Magnetic moments of ScCo3Al9 (R32)

The starting structure is that of ErNi3Al9 (R32), with Ni replaced by Co, and Er replaced by Sc.

Method
VASP relaxed the atoms and the lattice in PBE, with PBE PAW potentials (Al, Sc_sv, Co), a 520 eV cutoff, Gaussian smearing of 0.1 eV and 5×5×5 k-points along the computed cell's own vectors. The spins are collinear and spin–orbit coupling is left out, so no moment has an orbital part. An atom's moment is the part within a sphere round it, so the atoms' moments needn't add up to the cell's.

Computing times, on virtual CPUs of a shared Intel Xeon server
Method | k-points | Work | Runs | Total CPU time
PBE (VASP) | 5×5×5 | 1 cell of 26 atoms, relaxed | 4 | 3.1 h
A total includes any relaxation, mostly from another method's geometry, and further runs for band edges, spin states, other properties or references, whose cells and meshes can differ.

The PBE formation energy is against the pure elements, each relaxed by the same method, and has no fitted corrections. In a test on known compounds, such values lay typically 0.05 eV per atom from measured enthalpies, and over 0.18 in one case of ten. It doesn't show whether the crystal is stable against other compounds.

Structure
The crystal is trigonal (R32). Its 26-atom cell in POSCAR format:
ScCo3Al9
1.0
7.1921 0 0
-3.5961 -6.2286 0
0 4.1524 -9.1139
Al Sc Co
18 2 6
Direct
0.4335 0.1977 0.3009
0.7641 0.8673 0.3009
0.8968 0.1327 0.6991
0.9458 0.8916 0.8373
0.0542 0.1084 0.1627
0.7166 0.2166 0.5
0.2359 0.8023 0.6991
0.3897 0.7794 0.169
0.2834 0 0.5
0.5665 0.4633 0.6991
0.7202 0.4405 0.1607
0.6103 0.2206 0.831
0 0.6665 0
0.5 0.7834 0.5
0.3335 0.3335 0
0.2798 0.5595 0.8393
0.6665 0 0
0.1032 0.5367 0.3009
0.1669 0.3338 0.5007
0.8331 0.6662 0.4993
0.0766 0.8371 0.2558
0.2396 0.1629 0.7442
0.7604 0.1792 0.2558
0.4188 0.4954 0.2558
0.5812 0.8208 0.7442
0.9234 0.5046 0.7442

Spin moments in μB, in the same order of atoms:
PBE: 0.00 0.00 0.00 0.00 0.00 0.00 0.00 0.00 0.00 0.00 0.00 0.00 0.00 0.00 0.00 0.00 0.00 0.00 0.00 0.00 0.00 0.00 0.00 0.00 0.00 0.00

Results
Property | Method and value
Net spin moment of the 26-atom cell | PBE gives 0.00 μB
Formation energy | PBE gives −0.440 eV/atom
Volume | PBE gives 15.70 Å³ per atom

In PBE the state given has no atom with a moment of 0.1 μB or more, and no gap or one of under 0.1 eV. Its spins started with sizes of 2.5 μB on Co. The crystal was first relaxed from a start with parallel spins, and two other patterns of signs were then tried at that geometry. Both ended with much the same moments as the first. An order that wasn't tried may lie lower. The relaxation kept the symmetry of the atoms and their starting spins. Any distortions of under 0.02 Å were then averaged out.